Relaxed structures: Au3Ag3Sn2

In Au3Ag3Sn2, every Au atom was replaced by Ni or Cu. Each began in the structure of Au3Ag3Sn2, and the atoms and the lattice relaxed within its symmetry.

Ni3Ag3Sn2 (Pm), unstable to distortion according to a learned potential, relaxed in PBEsol (VASP):
{"group": "Pm", "cell": {"a": 6.617, "b": 3.059, "c": 6.661, "beta": 93.71}, "sites": [["Ag", "1a", 0.3871, 0, 0.7678], ["Ag", "1a", 0.7388, 0, 0.554], ["Ag", "1b", 0.1919, 0.5, 0.0746], ["Ni", "1a", 0.5137, 0, 0.1563], ["Ni", "1b", 0.4482, 0.5, 0.4118], ["Ni", "1b", 0.7924, 0.5, 0.2463], ["Sn", "1a", 0.8309, 0, 0.9517], ["Sn", "1b", 0.097, 0.5, 0.5041]]}

Cu3Ag3Sn2 (Pm), unstable to distortion according to a learned potential, relaxed in PBEsol (VASP):
{"group": "Pm", "cell": {"a": 6.789, "b": 2.996, "c": 6.802, "beta": 91.65}, "sites": [["Ag", "1a", 0.5756, 0, 0.2783], ["Ag", "1a", 0.7619, 0, 0.6475], ["Ag", "1b", 0.0955, 0.5, 0.7961], ["Cu", "1a", 0.1228, 0, 0.4776], ["Cu", "1b", 0.2539, 0.5, 0.2144], ["Cu", "1b", 0.4121, 0.5, 0.5494], ["Sn", "1a", 0.9413, 0, 0.1201], ["Sn", "1b", 0.5035, 0.5, 0.9167]]}

Cu3Ag3Sn2 (Pm), held on the lattice of Au3Ag3Sn2, relaxed in PBEsol (VASP):
{"group": "Pm", "cell": {"a": 5.321, "b": 3.032, "c": 9.325, "beta": 90.21}, "sites": [["Ag", "1a", 0.6055, 0, 0.3243], ["Ag", "1a", 0.6287, 0, 0.6985], ["Ag", "1b", 0.1172, 0.5, 0.2676], ["Cu", "1a", 0, 0, 0.4988], ["Cu", "1b", 0.0543, 0.5, 0.7068], ["Cu", "1b", 0.3733, 0.5, 0.5154], ["Sn", "1a", 0.1948, 0, 0.9317], ["Sn", "1b", 0.6928, 0.5, 0.0569]]}
